Tetragonal Ti2MoCN2 from first principles

This crystal was built from Ti2VCN2 (I4/mmm; itself made from TiN by substitution) by replacing V by Mo.

Structure relaxed by PBEsol in a DFT program. Relaxed separately: the machine-learned potential PET-MAD-S 1.6.

Computing times, on virtual CPUs of a shared Intel Xeon (Granite Rapids) server
Method | k-points | One run
PBEsol | 13×13×13 | 45 s on 1 CPU
r2SCAN | 13×13×13 | 84 s on 1 CPU
PET-MAD-S 1.6 | n/a | under 1 s on 1 CPU
One run is the wall time to compute the 6-atom cell from scratch, at fixed geometry with those k-points, plus any analysis of its bands, orbitals and charges, which differs between methods.

A machine-learned potential finds that this structure, once disturbed, distorts and gains at least 6 meV per atom. The formation energy's elemental references include diamond-cubic C. The plasma energy is the unscreened one, from the bands' slopes on the Fermi surface, which was sampled on a fine grid of its own, and not on the k-mesh. It is not the plasmon's energy, which is shifted by transitions between bands. Among metals that have been measured, Drude fits to optical data mostly come within 10% of such values for simple and noble metals. They are up to about 40% lower for transition metals and their compounds, and lower still for strongly correlated ones. The mean over directions is a root mean square, and can be far from the value in any one direction: here the values in the basal plane and along c differ by a factor of up to 2.5. The product ρλ of resistivity and mean free path follows from the Fermi surface alone, which was sampled on a fine grid of its own, and not on the k-mesh. It assumes one mean free path λ for all electrons, and gives neither ρ nor λ by itself. The smaller it is, the less resistivity a thin film's or wire's surfaces add. As a guide to real films it is rough: among metals that have been measured, fits to resistivity against thickness match it for some, and are larger for most, at times tenfold. The mean over directions is a harmonic one, and can be far from the value in any one direction: here the values in the basal plane and along c differ by a factor of up to 4.1.

Method | Formation energy (eV/atom) | Volume per atom (Å³) | Drude plasma energy (mean over directions), in eV | Resistivity times mean free path, ρλ (mean over directions), in 10⁻¹⁶ Ω m²
PBEsol | −1.231 | 9.61 | 6.44 | 7.39
PET-MAD-S 1.6 | −1.265 | 9.82 | n/a | n/a

It has no band gap in PBEsol, and the states at the Fermi level are mainly Ti d and Mo d.

At 0 K, PBEsol finds no imaginary vibration at the zone centre, though PET-MAD-S 1.6 finds it unstable, with imaginary vibration at the zone centre (down to 25i cm⁻¹).

The crystal is tetragonal (I4/mmm). Its primitive cell in fractional coordinates:
a, b, c = 3.005, 3.005, 6.733 Å; α, β, γ = 102.89°, 77.11°, 90°
C 0.5 0.5 0
N 0.8299 0.1701 0.3401
N 0.1701 0.8299 0.6599
Ti 0.3359 0.6641 0.3282
Ti 0.6641 0.3359 0.6718
Mo 0 0 0